Computed properties of Ta3TiC2Ge2 (P3m1)

Ta3TiC2Ge2 was built from Nb3TiC2Ge2 (P3m1) by replacing Nb by Ta.

Method
We optimised the atoms and lattice with plane-wave r2SCAN in our DFT code, keeping the symmetry. For comparison we relaxed it with PBEsol (our DFT code), the machine-learned potential PET-MAD-S 1.6 and LDA (GPAW).

Computing times, on virtual CPUs of a shared AMD EPYC server
Method | k-points | One run
r2SCAN (our DFT code) | 13×13×3 | 48 s on 1 CPU
PBEsol (our DFT code) | 13×13×3 | 38 s on 1 CPU
LDA (GPAW) | 13×13×3 | not given
rMS-RPBEl (VASP) | 13×13×3 | not given
r2SCAN+SOC (our DFT code) | 13×13×3 | 2.3 min on 1 CPU
PET-MAD-S 1.6 | n/a | under 1 s on 1 CPU
PBEsol+DMFT (w2dynamics) | 16×16×4 | not given
One run is the wall time to compute the 8-atom cell from scratch, at fixed geometry with those k-points, plus any analysis of its bands, orbitals and charges, which differs between methods. DMFT's k-points and times are for primitive cells, which can have fewer atoms, and one run covers its bands and all the iterations of its loop.

The formation energy's elemental references include diamond-cubic C. The density of states is a broadened average over interpolated bands, and can be 20% or more from the value at the Fermi level itself.

Properties
Formation energy (eV/atom): r2SCAN gives −0.651, PBEsol gives −0.665, PET-MAD-S 1.6 gives −0.680, LDA gives −0.676
Volume per atom (Å³): r2SCAN gives 13.93, PBEsol gives 13.70, PET-MAD-S 1.6 gives 13.86, LDA gives 13.41
Bulk modulus (GPa): r2SCAN gives 205, PBEsol gives 207, PET-MAD-S 1.6 gives 178
Density of states at E_F (states/eV per atom): r2SCAN gives 0.42, PBEsol gives 0.44, LDA gives 0.43
Shear modulus (GPa): r2SCAN gives 94, PBEsol gives 97, PET-MAD-S 1.6 gives 83
Debye temperature from elasticity (K): r2SCAN gives 399, PBEsol gives 403, PET-MAD-S 1.6 gives 373
Highest phonon at Γ (cm⁻¹): PBEsol gives 678, PET-MAD-S 1.6 gives 575

It has no band gap in r2SCAN, and the states at the Fermi level are mainly Ta d and Ti d. Dynamical mean-field theory (PBEsol+DMFT in w2dynamics; U = 3.7 eV and J = 0.57 eV on Ti d) describes the paramagnet at 600 K. Such results depend on U and J. The paramagnet is a Fermi liquid. It has a mass enhancement of 1.0 and no large unscreened d moment.

Stability
At 0 K, PBEsol finds no imaginary vibration at the zone centre.

Structure
The crystal is trigonal (P3m1). Its primitive cell in extended XYZ format, in Å:
8
Lattice="3.1944 0 0 -1.5972 2.7665 0 0 0 12.6125" pbc="T T T"
C 1.597 0.922 5.17
C 1.597 0.922 11.502
Ti 0 0 0.006
Ge 0 0 8.327
Ge 0 1.844 1.976
Ta 0 0 3.997
Ta 0 1.844 6.351
Ta 0 1.844 10.31